Crystal record: La4AuBr5 (C2/m)

The starting structure is a calculated one from the Alexandria database (agm003655719).

The geometry is from r2SCAN (our DFT code, 500 eV cutoff) under symmetry constraints. Single-point runs followed with the hybrid HSE06 (our DFT code). Values from PBEsol (our DFT code) and the machine-learned potential PET-OMat-S follow a separate relaxation.

Computing times, on virtual CPUs of a shared AMD EPYC server
Method | k-points | One run
r2SCAN (our DFT code) | 8×4×8 | 1.8 min on 2 CPUs
r2SCAN (VASP) | 8×4×8 | not given
PBEsol (our DFT code) | 8×4×8 | 2.1 min on 1 CPU
r2SCAN+SOC (our DFT code) | 8×4×8 | 4.3 min on 6 CPUs
OFR2 (VASP) | 8×4×8 | not given
HSE06 (our DFT code) | 8×4×8 | 2.2 min on 12 CPUs
HSEsol (our DFT code) | 8×4×8 | 69 s on 12 CPUs
PET-OMat-S | n/a | under 1 s on 1 CPU
One run is the wall time to compute the 10-atom cell from scratch, at fixed geometry with those k-points, plus any analysis of its bands, orbitals and charges, which differs between methods.

The formation energy's elemental references include the Br2 molecule. HSE06 tends to make a metal's bands too wide and its moments too large, so a GGA is often nearer to measurement. The density of states is a broadened average over interpolated bands, and can be 20% or more from the value at the Fermi level itself.

data_La4AuBr5
_symmetry_space_group_name_H-M 'C2/m'
_symmetry_Int_Tables_number 12
_cell_length_a 19.059
_cell_length_b 4.233
_cell_length_c 8.964
_cell_angle_alpha 90
_cell_angle_beta 104.42
_cell_angle_gamma 90
loop_
_atom_site_label
_atom_site_fract_x
_atom_site_fract_y
_atom_site_fract_z
Br1 0 0 0.5
Br2 0.3268 0 0.6673
Br3 0.3341 0 0.1763
La1 0.163 0 0.0798
La2 0.5056 0 0.2342
Au1 0 0 0

At 0 K, PBEsol finds no imaginary vibration at the zone centre.

Property | r2SCAN | HSE06 | PBEsol | PET-OMat-S
Formation energy (eV/atom) | −1.830 | n/a | −1.621 | −1.633
Volume per atom (Å³) | 35.02 | n/a | 32.71 | 35.22
Bulk modulus (GPa) | n/a | n/a | 20 | 18
Density of states at E_F (states/eV per atom) | 0.50 | 0.34 | 0.54 | n/a
Shear modulus (GPa) | n/a | n/a | 10 | 10
Debye temperature from elasticity (K) | n/a | n/a | 139 | 134
Highest phonon at Γ (cm⁻¹) | n/a | n/a | 162 | 151

It has no band gap in r2SCAN, and the states at the Fermi level are mainly La d. It has none in HSE06 or HSEsol either.